Relaxed structures from a DFT study of interstitial F in GaN (P63mc)

They can include metastable forms and reference structures, such as a clean host or a free molecule. Learned potentials proposed many of the starting structures, and made any amorphous part.

A periodic cell (FGa36N36, charge +1), relaxed in HSE06:
73
Lattice="9.5516 0 0 4.7758 8.2719 0 0 0 10.3689" pbc="T T T"
Ga 6.366 1.847 0.001
Ga 4.767 4.602 0.014
Ga 7.953 4.598 0.001
Ga 11.132 4.593 0.003
Ga 9.55 7.357 0.01
Ga 12.735 7.367 0.002
F 9.956 1.642 1.128
N 3.151 1.823 1.975
N 6.363 1.839 1.962
N 4.763 4.598 1.964
N 7.954 4.594 1.964
N 11.12 4.584 1.967
N 6.358 7.38 1.976
N 9.545 7.353 1.963
N 12.73 7.37 1.965
N 9.523 1.851 2.522
Ga 4.767 0.92 2.59
Ga 3.174 3.673 2.6
Ga 6.354 3.681 2.602
Ga 4.77 6.436 2.6
Ga 7.952 6.438 2.59
Ga 11.136 6.435 2.592
Ga 7.841 0.866 2.709
Ga 9.533 3.804 2.718
Ga 1.714 0.842 2.802
N 4.784 0.918 4.541
N 3.186 3.682 4.548
N 4.776 6.434 4.549
N 7.967 6.435 4.542
N 11.143 6.439 4.543
N 7.946 0.917 4.639
N 6.362 3.684 4.551
N 9.549 3.699 4.647
N 1.631 0.9 4.705
Ga 9.557 1.839 5.243
Ga 3.233 1.862 5.215
Ga 6.343 1.858 5.202
Ga 4.771 4.6 5.195
Ga 7.931 4.614 5.204
Ga 11.17 4.616 5.202
Ga 6.374 7.303 5.216
Ga 12.735 7.327 5.202
Ga 9.553 7.356 5.194
N 3.221 1.86 7.139
N 6.331 1.855 7.139
N 7.922 4.614 7.14
N 11.165 4.614 7.14
N 6.364 7.303 7.14
N 12.727 7.319 7.139
N 9.542 1.839 7.229
N 4.765 4.596 7.151
N 9.544 7.354 7.152
Ga 1.674 0.867 7.662
Ga 7.872 0.875 7.694
Ga 9.542 3.771 7.692
Ga 4.772 0.917 7.805
Ga 3.185 3.682 7.801
Ga 6.349 3.684 7.796
Ga 4.768 6.423 7.8
Ga 7.958 6.434 7.805
Ga 11.133 6.436 7.8
N 1.652 0.886 9.584
Ga 9.546 1.846 9.631
N 9.541 3.737 9.649
N 7.91 0.904 9.655
N 6.362 3.683 9.748
N 4.773 0.926 9.756
N 3.174 3.676 9.755
N 4.773 6.446 9.753
N 7.956 6.439 9.755
N 11.144 6.436 9.752
Ga 3.161 1.83 10.367
Ga 6.364 7.379 10.366

A periodic cell (FGa36N36, charge -1), relaxed in HSE06:
73
Lattice="9.5516 0 0 4.7758 8.2719 0 0 0 10.3689" pbc="T T T"
Ga 9.557 1.817 0.008
Ga 7.969 4.598 0.009
Ga 11.147 4.598 0.008
Ga 6.354 7.364 0.007
Ga 9.558 7.35 0.009
Ga 12.76 7.365 0.002
F 0.005 0.001 0.791
N 3.187 1.836 1.948
N 6.37 1.836 1.948
N 4.778 4.594 1.947
N 9.554 1.936 2.026
N 7.967 4.596 1.964
N 11.142 4.596 1.963
N 6.456 7.3 2.025
N 9.554 7.346 1.964
N 12.654 7.303 2.02
Ga 1.582 0.91 2.58
Ga 4.779 0.913 2.582
Ga 7.976 0.91 2.578
Ga 3.183 3.677 2.58
Ga 6.374 3.677 2.581
Ga 9.555 3.711 2.633
Ga 4.779 6.448 2.577
Ga 7.993 6.415 2.633
Ga 11.117 6.415 2.63
N 1.602 0.923 4.547
N 4.783 0.915 4.539
N 7.964 0.922 4.545
N 3.185 3.682 4.537
N 6.38 3.681 4.537
N 4.783 6.434 4.544
N 9.558 3.697 4.584
N 7.982 6.426 4.584
N 11.135 6.427 4.582
Ga 3.194 1.843 5.17
Ga 6.372 1.842 5.17
Ga 9.558 1.843 5.173
Ga 4.782 4.594 5.168
Ga 7.964 4.596 5.213
Ga 11.153 4.596 5.212
Ga 6.376 7.354 5.173
Ga 9.558 7.357 5.212
Ga 12.739 7.353 5.172
N 3.199 1.843 7.114
N 6.355 1.844 7.114
N 9.554 1.837 7.124
N 4.777 4.576 7.112
N 6.371 7.349 7.123
N 12.734 7.348 7.122
N 7.96 4.592 7.159
N 11.147 4.591 7.158
N 9.553 7.353 7.158
Ga 4.777 6.416 7.75
Ga 1.606 0.923 7.753
Ga 4.777 0.922 7.781
Ga 7.949 0.923 7.751
Ga 3.19 3.672 7.78
Ga 6.365 3.672 7.781
Ga 9.554 3.665 7.792
Ga 7.954 6.436 7.792
Ga 11.152 6.435 7.791
N 4.783 0.918 9.732
N 1.658 0.954 9.666
N 7.905 0.955 9.662
N 3.189 3.679 9.731
N 6.376 3.679 9.731
N 9.559 3.679 9.737
N 4.782 6.365 9.661
N 7.968 6.434 9.738
N 11.147 6.433 9.736
Ga 3.196 1.843 10.356
Ga 6.369 1.843 10.357
Ga 4.782 4.591 10.356

A periodic cell (FGa36N36, net moment 1 μB), relaxed in HSE06:
73
Lattice="9.5516 0 0 4.7758 8.2719 0 0 0 10.3689" pbc="T T T"
Ga 7.959 4.595 0
Ga 11.156 4.593 0
Ga 6.365 7.39 0.014
Ga 12.751 7.394 0.013
F 9.545 0.458 0.904
N 3.174 1.825 1.938
N 6.388 1.825 1.938
N 4.778 4.582 1.948
N 11.147 4.589 1.949
N 7.962 4.591 1.951
N 6.417 7.313 1.993
N 9.554 7.336 1.951
N 12.691 7.312 1.993
N 9.56 1.903 2.513
Ga 4.781 0.903 2.565
Ga 3.185 3.667 2.584
Ga 6.373 3.667 2.583
Ga 9.555 3.786 2.65
Ga 4.778 6.426 2.584
Ga 7.978 6.419 2.606
Ga 11.131 6.417 2.606
Ga 1.645 0.867 2.666
Ga 7.92 0.868 2.664
N 4.783 0.904 4.515
N 3.19 3.674 4.536
N 6.376 3.674 4.535
N 4.783 6.423 4.539
N 1.628 0.894 4.617
N 7.94 0.895 4.616
N 9.557 3.693 4.603
N 7.981 6.415 4.556
N 11.137 6.415 4.555
Ga 3.22 1.841 5.173
Ga 6.346 1.841 5.171
Ga 9.559 1.826 5.177
Ga 4.783 4.59 5.178
Ga 7.953 4.595 5.205
Ga 11.163 4.594 5.205
Ga 6.382 7.315 5.182
Ga 9.559 7.347 5.191
Ga 12.735 7.315 5.181
N 9.554 1.826 7.15
N 3.221 1.853 7.106
N 6.334 1.854 7.103
N 4.777 4.596 7.131
N 6.374 7.312 7.12
N 9.554 7.348 7.144
N 12.733 7.313 7.119
N 7.952 4.589 7.152
N 11.155 4.589 7.151
Ga 1.651 0.89 7.664
Ga 7.905 0.892 7.661
Ga 9.554 3.689 7.74
Ga 4.778 0.914 7.78
Ga 3.197 3.673 7.78
Ga 6.359 3.672 7.779
Ga 4.777 6.429 7.787
Ga 7.964 6.428 7.792
Ga 11.144 6.428 7.793
N 1.697 0.917 9.581
N 7.865 0.922 9.575
N 4.782 0.916 9.731
N 3.197 3.684 9.731
N 6.368 3.685 9.73
N 9.557 3.657 9.732
N 4.781 6.442 9.731
N 7.964 6.43 9.739
N 11.153 6.428 9.74
Ga 9.557 1.764 9.923
Ga 3.197 1.843 10.344
Ga 6.368 1.844 10.343
Ga 4.782 4.612 10.365
Ga 9.559 7.346 10.367

A periodic cell (FGa36N36, net moment 1 μB), relaxed in HSE06:
73
Lattice="9.5516 0 0 4.7758 8.2719 0 0 0 10.3689" pbc="T T T"
Ga 6.387 1.839 0.004
Ga 4.772 4.6 0.017
Ga 7.97 4.584 0.004
Ga 11.128 4.581 0.005
Ga 9.554 7.354 0.013
Ga 12.743 7.376 0.005
F 10.128 1.581 1.05
N 3.152 1.828 1.965
N 6.353 1.839 1.961
N 4.76 4.6 1.964
N 7.949 4.602 1.964
N 11.108 4.585 1.966
N 6.351 7.383 1.963
N 9.542 7.353 1.964
N 12.721 7.378 1.964
Ga 4.751 0.923 2.587
Ga 3.165 3.672 2.588
Ga 6.355 3.68 2.599
Ga 4.764 6.445 2.589
Ga 11.132 6.433 2.593
Ga 7.939 6.45 2.584
Ga 1.592 0.916 2.716
Ga 7.845 0.883 2.729
Ga 9.519 3.78 2.733
N 9.427 1.897 2.879
N 4.778 0.918 4.535
N 3.18 3.69 4.539
N 4.765 6.435 4.54
N 7.962 6.439 4.534
N 11.137 6.441 4.544
N 6.36 3.684 4.553
N 1.643 0.895 4.686
N 7.885 0.886 4.694
N 9.545 3.765 4.696
Ga 9.54 1.849 5.15
Ga 3.223 1.86 5.186
Ga 6.323 1.858 5.222
Ga 4.768 4.602 5.191
Ga 7.922 4.631 5.22
Ga 11.17 4.628 5.216
Ga 6.37 7.316 5.185
Ga 12.724 7.319 5.217
Ga 9.547 7.358 5.191
N 3.233 1.868 7.112
N 6.363 7.287 7.11
N 9.546 1.837 7.178
N 6.33 1.858 7.158
N 4.766 4.596 7.15
N 7.919 4.614 7.155
N 11.171 4.616 7.153
N 12.728 7.314 7.155
N 9.545 7.352 7.153
Ga 1.667 0.871 7.59
Ga 7.9 0.887 7.686
Ga 9.545 3.741 7.678
Ga 4.768 0.918 7.809
Ga 3.186 3.676 7.8
Ga 6.349 3.684 7.803
Ga 4.773 6.425 7.799
Ga 7.953 6.436 7.808
Ga 11.135 6.435 7.814
N 1.722 0.843 9.489
N 9.55 3.719 9.638
N 7.936 0.908 9.652
Ga 9.61 1.814 9.708
N 4.791 0.921 9.757
N 3.18 3.672 9.753
N 6.367 3.68 9.753
N 4.779 6.441 9.75
N 7.967 6.425 9.755
N 11.15 6.433 9.762
Ga 3.161 1.817 10.359
Ga 6.374 7.385 10.358

A periodic cell (FGa36N36, charge +1), relaxed in DD-RSH-CAM:
73
Lattice="9.5516 0 0 4.7758 8.2719 0 0 0 10.3689" pbc="T T T"
Ga 6.368 1.846 -0.001
Ga 4.769 4.602 0.012
Ga 7.955 4.596 0
Ga 11.133 4.593 0.002
Ga 9.55 7.357 0.008
Ga 12.735 7.365 0.001
F 9.941 1.648 1.128
N 3.147 1.825 1.974
N 6.361 1.839 1.963
N 4.763 4.597 1.964
N 7.953 4.595 1.966
N 11.119 4.584 1.968
N 6.355 7.382 1.976
N 9.544 7.353 1.963
N 12.729 7.37 1.966
N 9.52 1.852 2.516
Ga 4.763 0.921 2.588
Ga 3.174 3.674 2.599
Ga 6.354 3.681 2.602
Ga 4.769 6.436 2.6
Ga 7.95 6.44 2.588
Ga 11.134 6.435 2.59
Ga 7.839 0.865 2.708
Ga 9.533 3.805 2.717
Ga 1.702 0.85 2.79
N 4.784 0.919 4.541
N 3.185 3.682 4.55
N 7.967 6.435 4.542
N 11.143 6.439 4.543
N 7.947 0.918 4.64
N 6.362 3.684 4.553
N 9.55 3.698 4.647
N 4.775 6.435 4.55
N 1.629 0.902 4.699
Ga 9.557 1.839 5.247
Ga 3.231 1.861 5.212
Ga 6.343 1.857 5.202
Ga 4.771 4.601 5.194
Ga 7.932 4.614 5.204
Ga 11.169 4.616 5.203
Ga 6.373 7.306 5.213
Ga 12.735 7.327 5.202
Ga 9.552 7.357 5.192
N 3.22 1.859 7.138
N 6.334 1.853 7.14
N 7.924 4.612 7.141
N 11.163 4.612 7.141
N 6.364 7.304 7.139
N 12.727 7.321 7.141
N 9.544 1.837 7.238
N 4.766 4.596 7.152
N 9.544 7.353 7.152
Ga 1.674 0.867 7.665
Ga 7.876 0.876 7.7
Ga 9.543 3.767 7.697
Ga 4.773 0.918 7.802
Ga 3.186 3.681 7.798
Ga 6.35 3.683 7.794
Ga 4.77 6.424 7.797
Ga 7.957 6.433 7.802
Ga 11.134 6.436 7.798
N 1.658 0.883 9.585
Ga 9.555 1.841 9.648
N 7.915 0.904 9.659
N 6.364 3.683 9.749
N 9.544 3.733 9.654
N 4.776 0.926 9.756
N 3.175 3.676 9.755
N 4.774 6.446 9.753
N 7.958 6.437 9.755
N 11.145 6.436 9.752
Ga 3.163 1.83 10.364
Ga 6.366 7.377 10.364

A periodic cell (FGa36N36, net moment 1 μB), relaxed in DD-RSH-CAM:
73
Lattice="9.5516 0 0 4.7758 8.2719 0 0 0 10.3689" pbc="T T T"
Ga 6.388 1.838 0.003
Ga 4.772 4.599 0.016
Ga 7.971 4.583 0.003
Ga 11.128 4.58 0.005
Ga 9.554 7.354 0.013
Ga 12.744 7.376 0.004
F 10.13 1.579 1.05
N 3.151 1.828 1.965
N 6.353 1.839 1.962
N 4.76 4.6 1.964
N 7.949 4.602 1.964
N 11.108 4.585 1.967
N 6.35 7.384 1.963
N 9.541 7.354 1.964
N 12.721 7.378 1.965
Ga 4.749 0.924 2.586
Ga 3.165 3.673 2.587
Ga 6.355 3.68 2.599
Ga 4.764 6.445 2.588
Ga 11.132 6.434 2.593
Ga 7.938 6.451 2.583
Ga 1.585 0.92 2.706
Ga 7.843 0.882 2.731
Ga 9.519 3.782 2.734
N 9.423 1.898 2.877
N 4.778 0.919 4.536
N 3.18 3.69 4.539
N 4.765 6.436 4.54
N 7.961 6.439 4.534
N 11.137 6.441 4.545
N 6.36 3.684 4.554
N 1.64 0.897 4.679
N 7.887 0.888 4.695
N 9.545 3.761 4.697
Ga 9.54 1.848 5.156
Ga 3.221 1.859 5.183
Ga 6.324 1.857 5.223
Ga 4.768 4.603 5.191
Ga 7.923 4.63 5.221
Ga 11.169 4.627 5.216
Ga 6.369 7.317 5.182
Ga 12.724 7.32 5.217
Ga 9.546 7.359 5.191
N 3.234 1.868 7.11
N 6.363 7.287 7.108
N 9.547 1.836 7.188
N 6.33 1.857 7.159
N 4.766 4.596 7.15
N 7.92 4.613 7.156
N 11.171 4.616 7.153
N 12.728 7.314 7.155
N 9.544 7.352 7.154
Ga 1.669 0.87 7.589
Ga 7.899 0.887 7.687
Ga 9.546 3.742 7.68
Ga 4.767 0.919 7.808
Ga 3.186 3.675 7.799
Ga 6.349 3.684 7.803
Ga 4.774 6.425 7.797
Ga 7.952 6.436 7.808
Ga 11.135 6.435 7.814
N 1.725 0.841 9.487
N 9.551 3.716 9.64
N 7.939 0.909 9.653
Ga 9.616 1.811 9.72
N 4.779 6.441 9.75
N 4.791 0.922 9.758
N 3.181 3.672 9.753
N 6.367 3.68 9.753
N 7.967 6.425 9.755
N 11.15 6.433 9.763
Ga 3.16 1.817 10.358
Ga 6.374 7.385 10.356

A periodic cell (FGa36N36, charge -1), relaxed in DD-RSH-CAM:
73
Lattice="9.5516 0 0 4.7758 8.2719 0 0 0 10.3689" pbc="T T T"
Ga 9.557 1.809 0.01
Ga 7.97 4.599 0.008
Ga 11.146 4.599 0.007
Ga 9.558 7.35 0.008
Ga 6.347 7.368 0.009
Ga 12.768 7.369 0.005
F 0.005 0.001 0.784
N 3.186 1.836 1.948
N 6.37 1.835 1.949
N 4.778 4.594 1.947
N 9.554 1.934 2.026
N 7.967 4.596 1.965
N 11.141 4.596 1.964
N 6.454 7.302 2.025
N 9.554 7.346 1.965
N 12.656 7.304 2.02
Ga 1.581 0.91 2.579
Ga 4.779 0.913 2.582
Ga 7.977 0.91 2.577
Ga 3.183 3.677 2.58
Ga 6.374 3.677 2.58
Ga 9.555 3.708 2.631
Ga 4.779 6.449 2.576
Ga 7.991 6.416 2.631
Ga 11.119 6.416 2.628
N 1.602 0.923 4.547
N 4.783 0.915 4.539
N 7.965 0.922 4.545
N 3.185 3.682 4.537
N 6.38 3.682 4.538
N 4.783 6.434 4.544
N 9.558 3.697 4.584
N 7.982 6.426 4.584
N 11.135 6.427 4.582
Ga 3.194 1.843 5.17
Ga 6.372 1.842 5.169
Ga 9.558 1.843 5.172
Ga 4.782 4.594 5.167
Ga 7.964 4.596 5.213
Ga 11.152 4.597 5.212
Ga 6.376 7.353 5.172
Ga 9.558 7.357 5.212
Ga 12.739 7.353 5.171
N 3.199 1.843 7.115
N 6.355 1.843 7.114
N 9.553 1.837 7.124
N 4.777 4.576 7.112
N 6.371 7.349 7.123
N 12.734 7.348 7.122
N 7.96 4.592 7.16
N 11.146 4.591 7.159
N 9.553 7.352 7.16
Ga 7.949 0.923 7.75
Ga 4.777 6.416 7.749
Ga 1.606 0.923 7.752
Ga 4.777 0.922 7.781
Ga 3.19 3.672 7.779
Ga 6.365 3.672 7.78
Ga 9.554 3.665 7.793
Ga 7.954 6.436 7.794
Ga 11.152 6.435 7.792
N 4.783 0.918 9.733
N 1.658 0.954 9.666
N 7.905 0.955 9.662
N 3.189 3.679 9.732
N 6.377 3.679 9.732
N 9.559 3.674 9.741
N 4.782 6.365 9.661
N 7.963 6.437 9.741
N 11.152 6.436 9.74
Ga 3.195 1.843 10.356
Ga 6.369 1.842 10.356
Ga 4.782 4.591 10.355

A periodic cell (FGa36N36, net moment 1 μB), relaxed in DD-RSH-CAM:
73
Lattice="9.5516 0 0 4.7758 8.2719 0 0 0 10.3689" pbc="T T T"
Ga 7.96 4.595 -0.001
Ga 6.359 7.394 0.015
Ga 12.757 7.398 0.015
F 9.545 0.459 0.899
N 3.172 1.825 1.939
N 6.389 1.824 1.938
N 4.778 4.58 1.948
N 11.146 4.589 1.949
N 7.962 4.591 1.951
N 6.415 7.312 1.994
N 9.554 7.336 1.951
N 12.692 7.311 1.993
N 9.559 1.903 2.514
Ga 4.78 0.903 2.564
Ga 3.184 3.667 2.583
Ga 6.373 3.667 2.582
Ga 4.778 6.425 2.583
Ga 7.976 6.419 2.605
Ga 11.132 6.418 2.605
Ga 1.644 0.865 2.664
Ga 7.921 0.865 2.662
Ga 9.554 3.788 2.653
N 4.783 0.905 4.515
N 3.19 3.674 4.537
N 6.377 3.674 4.535
N 4.783 6.423 4.539
N 1.626 0.895 4.616
N 7.942 0.896 4.614
N 9.558 3.692 4.605
N 7.981 6.416 4.555
N 11.137 6.415 4.555
Ga 3.219 1.84 5.172
Ga 6.347 1.841 5.17
Ga 9.559 1.827 5.181
Ga 4.783 4.59 5.177
Ga 7.954 4.595 5.206
Ga 11.162 4.594 5.205
Ga 6.382 7.316 5.181
Ga 9.558 7.347 5.191
Ga 12.735 7.316 5.18
N 3.221 1.853 7.105
N 6.334 1.853 7.102
N 4.777 4.596 7.131
N 6.374 7.313 7.119
N 9.554 7.348 7.145
N 12.732 7.313 7.118
N 9.554 1.826 7.155
N 7.952 4.59 7.153
N 11.155 4.59 7.152
Ga 1.652 0.89 7.664
Ga 7.904 0.892 7.661
Ga 9.554 3.69 7.74
Ga 4.779 0.914 7.779
Ga 3.197 3.673 7.779
Ga 6.359 3.672 7.778
Ga 4.777 6.429 7.785
Ga 7.963 6.429 7.793
Ga 11.145 6.428 7.794
N 1.698 0.917 9.581
N 7.865 0.922 9.575
N 4.782 0.916 9.731
N 3.197 3.684 9.732
N 6.369 3.685 9.731
N 9.558 3.651 9.734
N 4.781 6.441 9.73
N 7.961 6.432 9.741
N 11.157 6.43 9.742
Ga 9.557 1.755 9.926
Ga 3.197 1.843 10.343
Ga 6.367 1.843 10.341
Ga 4.782 4.612 10.364
Ga 11.156 4.593 10.367
Ga 9.559 7.345 10.366
